Relaxed structures: YPdBC

Films of YPdBC with (100) faces were cut to different thicknesses. Each has the bulk's composition, and bare surfaces. Indices refer to the conventional cell of the ordered crystal (P4/nmm). The in-plane lattice was held at the bulk's, and all atoms relaxed.

YPdBC (P4/nmm), relaxed in PBEsol:
{"group": "P4/nmm", "origin": 2, "cell": {"a": 3.708, "c": 7.711}, "sites": [["B", "2c", 0.25, 0.25, 0.1605], ["C", "2c", 0.25, 0.25, 0.3518], ["Pd", "2a", 0.25, 0.75, 0], ["Y", "2c", 0.25, 0.25, 0.6593]]}

YPdBC (P4/nmm), relaxed in r2SCAN+D3(BJ):
{"group": "P4/nmm", "origin": 2, "cell": {"a": 3.722, "c": 7.743}, "sites": [["B", "2c", 0.25, 0.25, 0.1622], ["C", "2c", 0.25, 0.25, 0.3514], ["Pd", "2a", 0.25, 0.75, 0], ["Y", "2c", 0.25, 0.25, 0.6593]]}

The (100) surface of YPdBC (P4/nmm), 5.6 Å film, relaxed in r2SCAN:
12
Lattice="3.7388 0 0 0 7.769 0 0 0 16.7078" pbc="T T F"
Pd 0 7.673 6.427
B 1.869 6.488 6.519
C 1.869 5.061 6.621
Y 1.869 2.711 6.667
Pd 1.869 0.079 8.354
B 0 1.203 8.354
C 0 2.734 8.354
Y 0 5.185 8.354
Y 1.869 2.711 10.04
C 1.869 5.061 10.087
B 1.869 6.488 10.188
Pd 0 7.673 10.281

The (100) surface of YPdBC (P4/nmm), 5.6 Å film, relaxed in PBEsol:
12
Lattice="3.7079 0 0 0 7.7122 0 0 0 16.7078" pbc="T T F"
Pd 0 7.62 6.439
B 1.854 6.452 6.533
C 1.854 5.016 6.634
Y 1.854 2.681 6.688
Pd 1.854 0.071 8.354
B 0 1.192 8.354
C 0 2.727 8.354
Y 0 5.151 8.354
Y 1.854 2.681 10.02
C 1.854 5.016 10.074
B 1.854 6.452 10.175
Pd 0 7.62 10.269

The (100) surface of YPdBC (P4/nmm), 5.6 Å film, relaxed in r2SCAN+D3(BJ):
12
Lattice="3.722 0 0 0 7.7436 0 0 0 16.7078" pbc="T T F"
Pd 0 7.654 6.42
B 1.861 6.469 6.514
C 1.861 5.043 6.618
Y 1.861 2.697 6.666
Pd 1.861 0.073 8.354
B 0 1.199 8.354
C 0 2.727 8.354
Y 0 5.169 8.354
Y 1.861 2.697 10.042
C 1.861 5.043 10.09
B 1.861 6.469 10.194
Pd 0 7.654 10.288

The (100) surface of YPdBC (P4/nmm), 7.4 Å film, relaxed in r2SCAN:
16
Lattice="3.7388 0 0 0 7.769 0 0 0 18.5616" pbc="T T F"
Pd 0 7.585 6.408
B 1.869 6.424 6.596
Y 1.869 2.662 6.719
C 1.869 4.999 6.693
B 0 1.188 8.221
C 0 2.694 8.228
Pd 1.869 0.036 8.327
Y 0 5.129 8.308
Pd 0 7.733 10.235
Y 1.869 2.64 10.254
C 1.869 5.075 10.334
B 1.869 6.581 10.341
Y 0 5.107 11.842
C 0 2.77 11.869
B 0 1.345 11.966
Pd 1.869 0.184 12.153

The (100) surface of YPdBC (P4/nmm), 7.4 Å film, relaxed in PBEsol:
16
Lattice="3.7079 0 0 0 7.7122 0 0 0 18.5616" pbc="T T F"
Pd 0 7.519 6.426
B 1.854 6.378 6.613
Y 1.854 2.626 6.745
C 1.854 4.945 6.715
B 0 1.167 8.23
C 0 2.68 8.246
Pd 1.854 0.025 8.336
Y 0 5.091 8.321
Y 1.854 2.621 10.241
Pd 0 7.687 10.226
C 1.854 5.032 10.316
B 1.854 6.545 10.331
C 0 2.767 11.847
Y 0 5.086 11.817
B 0 1.334 11.948
Pd 1.854 0.193 12.135

The (100) surface of YPdBC (P4/nmm), 7.4 Å film, relaxed in r2SCAN+D3(BJ):
16
Lattice="3.722 0 0 0 7.7436 0 0 0 18.5616" pbc="T T F"
Pd 0 7.568 6.402
B 1.861 6.406 6.591
Y 1.861 2.65 6.718
C 1.861 4.982 6.69
B 0 1.185 8.228
C 0 2.689 8.235
Pd 1.861 0.031 8.327
Y 0 5.115 8.313
Y 1.861 2.629 10.249
Pd 0 7.712 10.234
C 1.861 5.055 10.326
B 1.861 6.559 10.334
Y 0 5.093 11.843
C 0 2.761 11.871
B 0 1.338 11.971
Pd 1.861 0.175 12.159

The (100) surface of YPdBC (P4/nmm), 9.3 Å film, relaxed in r2SCAN:
20
Lattice="3.7388 0 0 0 7.769 0 0 0 20.4155" pbc="T T F"
Pd 0 7.636 6.381
B 1.869 6.452 6.517
Y 1.869 2.708 6.716
C 1.869 5.032 6.66
Pd 1.869 0.06 8.281
B 0 1.221 8.26
C 0 2.729 8.28
Y 0 5.171 8.344
Pd 0 0.043 10.208
Y 1.869 2.667 10.208
C 1.869 5.088 10.208
B 1.869 6.559 10.208
Pd 1.869 0.06 12.135
C 0 2.729 12.135
Y 0 5.171 12.072
B 0 1.221 12.155
Y 1.869 2.708 13.699
C 1.869 5.032 13.755
B 1.869 6.452 13.898
Pd 0 7.636 14.035

The (100) surface of YPdBC (P4/nmm), 9.3 Å film, relaxed in PBEsol:
20
Lattice="3.7079 0 0 0 7.7122 0 0 0 20.4155" pbc="T T F"
Pd 0 7.579 6.406
B 1.854 6.417 6.546
Y 1.854 2.68 6.75
C 1.854 4.989 6.694
Pd 1.854 0.054 8.298
B 0 1.203 8.268
C 0 2.718 8.302
Y 0 5.134 8.368
Pd 0 0.05 10.208
Y 1.854 2.646 10.208
C 1.854 5.047 10.208
B 1.854 6.526 10.208
Y 0 5.134 12.047
Pd 1.854 0.054 12.118
B 0 1.203 12.148
C 0 2.718 12.114
Y 1.854 2.68 13.666
C 1.854 4.989 13.722
B 1.854 6.417 13.87
Pd 0 7.579 14.009

The (100) surface of YPdBC (P4/nmm), 9.3 Å film, relaxed in r2SCAN+D3(BJ):
20
Lattice="3.722 0 0 0 7.7436 0 0 0 20.4155" pbc="T T F"
Pd 0 7.618 6.378
B 1.861 6.433 6.515
Y 1.861 2.695 6.719
C 1.861 5.015 6.663
Pd 1.861 0.056 8.284
B 0 1.217 8.266
C 0 2.723 8.288
Y 0 5.154 8.35
Pd 0 0.042 10.208
Y 1.861 2.655 10.208
C 1.861 5.068 10.208
B 1.861 6.538 10.208
Pd 1.861 0.056 12.132
B 0 1.217 12.149
C 0 2.723 12.128
Y 0 5.154 12.065
Y 1.861 2.695 13.697
C 1.861 5.015 13.753
B 1.861 6.433 13.9
Pd 0 7.618 14.037

The (100) surface of YPdBC (P4/nmm), 11.1 Å film, relaxed in r2SCAN:
24
Lattice="3.7388 0 0 0 7.769 0 0 0 22.2694" pbc="T T F"
Pd 0 7.572 6.362
B 1.869 6.395 6.508
Y 1.869 2.649 6.714
C 1.869 4.976 6.679
B 0 1.164 8.228
C 0 2.667 8.254
Y 0 5.107 8.331
Pd 1.869 7.768 8.263
C 1.869 5.043 10.247
B 1.869 6.519 10.227
Pd 0 7.762 10.168
Y 1.869 2.63 10.258
B 0 1.25 12.043
C 0 2.726 12.023
Y 0 5.139 12.011
Pd 1.869 0.007 12.101
Y 1.869 2.662 13.938
Pd 0 0.001 14.007
C 1.869 5.102 14.015
B 1.869 6.605 14.042
C 0 2.793 15.59
Y 0 5.12 15.555
B 0 1.374 15.761
Pd 1.869 0.197 15.907

The (100) surface of YPdBC (P4/nmm), 11.1 Å film, relaxed in PBEsol:
24
Lattice="3.7079 0 0 0 7.7122 0 0 0 22.2694" pbc="T T F"
Pd 0 7.513 6.398
B 1.854 6.355 6.552
C 1.854 4.927 6.721
Y 1.854 2.617 6.76
B 0 1.146 8.246
C 0 2.656 8.289
Pd 1.854 7.703 8.29
Y 0 5.069 8.366
B 1.854 6.48 10.23
Pd 0 7.71 10.177
Y 1.854 2.608 10.266
C 1.854 4.996 10.254
B 0 1.233 12.039
C 0 2.716 12.015
Y 0 5.104 12.003
Pd 1.854 0.002 12.092
Y 1.854 2.643 13.903
Pd 0 0.009 13.979
C 1.854 5.056 13.981
B 1.854 6.566 14.023
C 0 2.785 15.548
Y 0 5.095 15.509
B 0 1.357 15.717
Pd 1.854 0.199 15.871

The (100) surface of YPdBC (P4/nmm), 11.1 Å film, relaxed in r2SCAN+D3(BJ):
24
Lattice="3.722 0 0 0 7.7436 0 0 0 22.2694" pbc="T T F"
Pd 0 7.556 6.365
B 1.861 6.379 6.511
Y 1.861 2.639 6.721
C 1.861 4.961 6.685
B 0 1.162 8.238
C 0 2.663 8.267
Y 0 5.093 8.343
Pd 1.861 7.741 8.27
C 1.861 5.024 10.247
B 1.861 6.498 10.228
Pd 0 7.738 10.172
Y 1.861 2.62 10.258
B 0 1.246 12.041
C 0 2.719 12.022
Y 0 5.123 12.011
Pd 1.861 0.006 12.098
Y 1.861 2.65 13.926
Pd 0 0.003 13.999
C 1.861 5.08 14.002
B 1.861 6.581 14.031
Y 0 5.104 15.548
C 0 2.782 15.584
B 0 1.365 15.758
Pd 1.861 0.187 15.905
